Monoclinic Al2GeSi from first principles

Al2GeSi was derived from Sn2GeSi (Cm; itself made from Sn by substitution) by replacing Sn by Al.

The geometry is from PBEsol (our DFT code, 420 eV cutoff) under symmetry constraints. Values from the machine-learned potential PET-MAD-S 1.6 follow a separate relaxation.

Computing times, on virtual CPUs of a shared AMD EPYC server
Method | k-points | One run
PBEsol (our DFT code) | 9×9×7 | 26 s on 1 CPU
rSCAN (GPAW) | 9×9×7 | not given
HSE06 (our DFT code) | 7×7×6 | 49 s on 2 CPUs
PET-MAD-S 1.6 | n/a | under 1 s on 1 CPU
One run is the wall time to compute the 4-atom cell from scratch, at fixed geometry with those k-points, plus any analysis of its bands, orbitals and charges, which differs between methods.

The plasma energy is the unscreened one, from the bands' slopes on the Fermi surface, which was sampled on a fine grid of its own, and not on the k-mesh. It is not the plasmon's energy, which is shifted by transitions between bands. Among metals that have been measured, Drude fits to optical data mostly come within 10% of such values for simple and noble metals. They are up to about 40% lower for transition metals and their compounds, and lower still for strongly correlated ones. The mean over directions is a root mean square. The product ρλ of resistivity and mean free path follows from the Fermi surface alone, which was sampled on a fine grid of its own, and not on the k-mesh. It assumes one mean free path λ for all electrons, and gives neither ρ nor λ by itself. The smaller it is, the less resistivity a thin film's or wire's surfaces add. As a guide to real films it is rough: among metals that have been measured, fits to resistivity against thickness match it for some, and are larger for most, at times tenfold. The mean over directions is a harmonic one.

The crystal is monoclinic (Cm). Its primitive cell in extended XYZ format, in Å:
4
Lattice="2.6992 -2.5839 0.0587 2.6992 2.5839 0.0587 -2.3741 0 4.884" pbc="T T T"
Si 2.634 0 0.54
Ge 3.962 0 2.65
Al 0.014 0 0.18
Al 1.22 0 2.97

At 0 K, PBEsol finds it unstable against strain. In PBEsol it is unstable against its elements.

Method | Formation energy (eV/atom) | Volume per atom (Å³) | Drude plasma energy (mean over directions), in eV | Resistivity times mean free path, ρλ (mean over directions), in 10⁻¹⁶ Ω m²
PBEsol | 0.121 | 17.21 | 8.46 | 7.8
PET-MAD-S 1.6 | 0.208 | 17.27 | n/a | n/a

It has no band gap in PBEsol. It has none in HSE06 either. r2SCAN-L in the program VASP has no result, as its relaxation didn't settle in 14 steps. mBEEF in the program VASP has no result, as its relaxation didn't settle in 14 steps.